Relaxed structures: InGaZnO4

Biaxial strain was applied to InGaZnO4 in the (10-10) plane. Positive strain is tensile. Indices refer to the conventional cell of the ordered crystal (R3m). The atoms and the rest of the lattice relaxed, so that the only stress is the imposed one.

InGaZnO4 (R3m), relaxed in SOGGA11 (VASP):
{"group": "R3m", "cell": {"a": 3.353, "c": 26.078}, "sites": [["Ga", "3a", 0, 0, 0.5687], ["In", "3a", 0, 0, 0.7852], ["O", "3a", 0, 0, 0.077], ["O", "3a", 0, 0, 0.4935], ["O", "3a", 0, 0, 0.6446], ["O", "3a", 0, 0, 0.9026], ["Zn", "3a", 0, 0, 0.9999]]}

InGaZnO4 (R3m), -1% biaxial strain in the (10-10) plane, relaxed in r2SCAN (VASP):
{"group": "Cm", "cell": {"a": 5.811, "b": 3.286, "c": 8.741, "beta": 103.02}, "sites": [["Ga", "2a", 0.0686, 0.5, 0.7064], ["In", "2a", 0.284, 0.5, 0.3536], ["O", "2a", 0.0747, 0, 0.2305], ["O", "2a", 0.1492, 0.5, 0.9366], ["O", "2a", 0.4, 0.5, 0.7086], ["O", "2a", 0.4941, 0, 0.4786], ["Zn", "2a", 0.0009, 0, 0]]}

InGaZnO4 (R3m), -1% biaxial strain in the (10-10) plane, relaxed in PBEsol (Quantum ESPRESSO):
{"group": "Cm", "cell": {"a": 5.8, "b": 3.28, "c": 8.719, "beta": 102.99}, "sites": [["Ga", "2a", 0.0683, 0.5, 0.7062], ["In", "2a", 0.2846, 0.5, 0.3535], ["O", "2a", 0.0756, 0, 0.231], ["O", "2a", 0.1487, 0.5, 0.9371], ["O", "2a", 0.3997, 0.5, 0.7083], ["O", "2a", 0.4943, 0, 0.4777], ["Zn", "2a", 0.0001, 0, 0.0006]]}

InGaZnO4 (R3m), -1% biaxial strain in the (10-10) plane, relaxed in SOGGA11 (VASP):
{"group": "Cm", "cell": {"a": 5.873, "b": 3.32, "c": 8.83, "beta": 102.95}, "sites": [["Ga", "2a", 0.0683, 0.5, 0.706], ["In", "2a", 0.2855, 0.5, 0.3553], ["O", "2a", 0.0759, 0, 0.2313], ["O", "2a", 0.1478, 0.5, 0.9347], ["O", "2a", 0.3996, 0.5, 0.708], ["O", "2a", 0.4955, 0, 0.4801], ["Zn", "2a", 0.4988, 0.5, 0.9988]]}

InGaZnO4 (R3m), -0.5% biaxial strain in the (10-10) plane, relaxed in r2SCAN (VASP):
{"group": "Cm", "cell": {"a": 5.78, "b": 3.303, "c": 8.778, "beta": 102.81}, "sites": [["Ga", "2a", 0.0686, 0.5, 0.7063], ["In", "2a", 0.2842, 0.5, 0.3538], ["O", "2a", 0.0756, 0, 0.2305], ["O", "2a", 0.1474, 0.5, 0.9361], ["O", "2a", 0.4013, 0.5, 0.7084], ["O", "2a", 0.4934, 0, 0.4787], ["Zn", "2a", 0.0009, 0, 0.0005]]}

InGaZnO4 (R3m), -0.5% biaxial strain in the (10-10) plane, relaxed in PBEsol (Quantum ESPRESSO):
{"group": "Cm", "cell": {"a": 5.769, "b": 3.296, "c": 8.756, "beta": 102.77}, "sites": [["Ga", "2a", 0.4315, 0, 0.2939], ["In", "2a", 0.2154, 0, 0.6463], ["O", "2a", 0.0065, 0.5, 0.5222], ["O", "2a", 0.0988, 0, 0.2919], ["O", "2a", 0.3529, 0, 0.0634], ["O", "2a", 0.4237, 0.5, 0.7691], ["Zn", "2a", 0.4997, 0.5, 0.9989]]}

InGaZnO4 (R3m), -0.5% biaxial strain in the (10-10) plane, relaxed in SOGGA11 (VASP):
{"group": "Cm", "cell": {"a": 5.839, "b": 3.337, "c": 8.865, "beta": 102.67}, "sites": [["Ga", "2a", 0.4309, 0, 0.2941], ["In", "2a", 0.2142, 0, 0.6446], ["O", "2a", 0.0051, 0.5, 0.5197], ["O", "2a", 0.0984, 0, 0.2922], ["O", "2a", 0.3549, 0, 0.0658], ["O", "2a", 0.4229, 0.5, 0.7688], ["Zn", "2a", 0.0022, 0, 0.0007]]}

InGaZnO4 (R3m), +0.5% biaxial strain in the (10-10) plane, relaxed in r2SCAN (VASP):
{"group": "Cm", "cell": {"a": 5.718, "b": 3.336, "c": 8.849, "beta": 102.32}, "sites": [["Ga", "2a", 0.4311, 0, 0.294], ["In", "2a", 0.215, 0, 0.6458], ["O", "2a", 0.0076, 0.5, 0.521], ["O", "2a", 0.0958, 0, 0.2921], ["O", "2a", 0.357, 0, 0.065], ["O", "2a", 0.4221, 0.5, 0.7695], ["Zn", "2a", 0.0002, 0, 0.9985]]}

InGaZnO4 (R3m), +0.5% biaxial strain in the (10-10) plane, relaxed in PBEsol (Quantum ESPRESSO):
{"group": "Cm", "cell": {"a": 5.707, "b": 3.329, "c": 8.83, "beta": 102.35}, "sites": [["Ga", "2a", 0.4311, 0, 0.294], ["In", "2a", 0.2154, 0, 0.646], ["O", "2a", 0.0082, 0.5, 0.5218], ["O", "2a", 0.0959, 0, 0.2923], ["O", "2a", 0.3564, 0, 0.0644], ["O", "2a", 0.4224, 0.5, 0.7692], ["Zn", "2a", 0.4993, 0.5, 0.998]]}

InGaZnO4 (R3m), +0.5% biaxial strain in the (10-10) plane, relaxed in SOGGA11 (VASP):
{"group": "Cm", "cell": {"a": 5.774, "b": 3.37, "c": 8.938, "beta": 102.21}, "sites": [["Ga", "2a", 0.0695, 0.5, 0.7061], ["In", "2a", 0.2865, 0.5, 0.3557], ["O", "2a", 0.0792, 0, 0.231], ["O", "2a", 0.1408, 0.5, 0.9332], ["O", "2a", 0.4046, 0.5, 0.7075], ["O", "2a", 0.4936, 0, 0.4808], ["Zn", "2a", 0.4973, 0.5, 0]]}

InGaZnO4 (R3m), +1% biaxial strain in the (10-10) plane, relaxed in r2SCAN (VASP):
{"group": "Cm", "cell": {"a": 5.688, "b": 3.352, "c": 8.886, "beta": 102.11}, "sites": [["Ga", "2a", 0.4309, 0, 0.2941], ["In", "2a", 0.2149, 0, 0.6456], ["O", "2a", 0.0084, 0.5, 0.5208], ["O", "2a", 0.0942, 0, 0.2923], ["O", "2a", 0.3587, 0, 0.0654], ["O", "2a", 0.4214, 0.5, 0.7695], ["Zn", "2a", 0.0001, 0, 0.998]]}

InGaZnO4 (R3m), +1% biaxial strain in the (10-10) plane, relaxed in PBEsol (Quantum ESPRESSO):
{"group": "Cm", "cell": {"a": 5.677, "b": 3.346, "c": 8.866, "beta": 102.15}, "sites": [["Ga", "2a", 0.4309, 0, 0.2941], ["In", "2a", 0.2154, 0, 0.6458], ["O", "2a", 0.009, 0.5, 0.5216], ["O", "2a", 0.0943, 0, 0.2925], ["O", "2a", 0.3581, 0, 0.0649], ["O", "2a", 0.4217, 0.5, 0.7693], ["Zn", "2a", 0.4992, 0.5, 0.9976]]}

InGaZnO4 (R3m), +1% biaxial strain in the (10-10) plane, relaxed in LDA (VASP):
{"group": "Cm", "cell": {"a": 5.63, "b": 3.319, "c": 8.796, "beta": 102.17}, "sites": [["Ga", "2a", 0.4308, 0, 0.2938], ["In", "2a", 0.2156, 0, 0.6462], ["O", "2a", 0.0091, 0.5, 0.5209], ["O", "2a", 0.0941, 0, 0.2919], ["O", "2a", 0.3579, 0, 0.0646], ["O", "2a", 0.422, 0.5, 0.7703], ["Zn", "2a", 0.4991, 0.5, 0.998]]}

InGaZnO4 (R3m), +1% biaxial strain in the (10-10) plane, relaxed in SOGGA11 (VASP):
{"group": "Cm", "cell": {"a": 5.743, "b": 3.387, "c": 8.976, "beta": 102.02}, "sites": [["Ga", "2a", 0.0696, 0.5, 0.7063], ["In", "2a", 0.2865, 0.5, 0.3559], ["O", "2a", 0.0799, 0, 0.2308], ["O", "2a", 0.1391, 0.5, 0.9327], ["O", "2a", 0.406, 0.5, 0.7073], ["O", "2a", 0.4927, 0, 0.481], ["Zn", "2a", 0.4976, 0.5, 0.0003]]}

InGaZnO4 (R3m), +1% biaxial strain in the (10-10) plane, other dimensions held, relaxed in r2SCAN (VASP):
{"group": "Cm", "cell": {"a": 5.749, "b": 3.352, "c": 8.897, "beta": 102.44}, "sites": [["Ga", "2a", 0.4312, 0, 0.2942], ["In", "2a", 0.2153, 0, 0.6456], ["O", "2a", 0.0077, 0.5, 0.521], ["O", "2a", 0.0959, 0, 0.2921], ["O", "2a", 0.3565, 0, 0.0653], ["O", "2a", 0.4227, 0.5, 0.7691], ["Zn", "2a", 0.4994, 0.5, 0.9985]]}

InGaZnO4 (R3m), +1% biaxial strain in the (10-10) plane, other dimensions held, relaxed in PBEsol (Quantum ESPRESSO):
{"group": "Cm", "cell": {"a": 5.738, "b": 3.346, "c": 8.876, "beta": 102.44}, "sites": [["Ga", "2a", 0.431, 0, 0.2941], ["In", "2a", 0.2155, 0, 0.6458], ["O", "2a", 0.0082, 0.5, 0.5219], ["O", "2a", 0.0959, 0, 0.2923], ["O", "2a", 0.3562, 0, 0.0647], ["O", "2a", 0.4228, 0.5, 0.7689], ["Zn", "2a", 0.4991, 0.5, 0.9981]]}

InGaZnO4 (R3m), +1% biaxial strain in the (10-10) plane, other dimensions held, relaxed in SOGGA11 (VASP):
{"group": "Cm", "cell": {"a": 5.808, "b": 3.387, "c": 8.99, "beta": 102.44}, "sites": [["Ga", "2a", 0.4298, 0, 0.2938], ["In", "2a", 0.2146, 0, 0.6441], ["O", "2a", 0.0068, 0.5, 0.5193], ["O", "2a", 0.095, 0, 0.2926], ["O", "2a", 0.3583, 0, 0.0672], ["O", "2a", 0.4224, 0.5, 0.7687], ["Zn", "2a", 0.0016, 0, 0.0002]]}
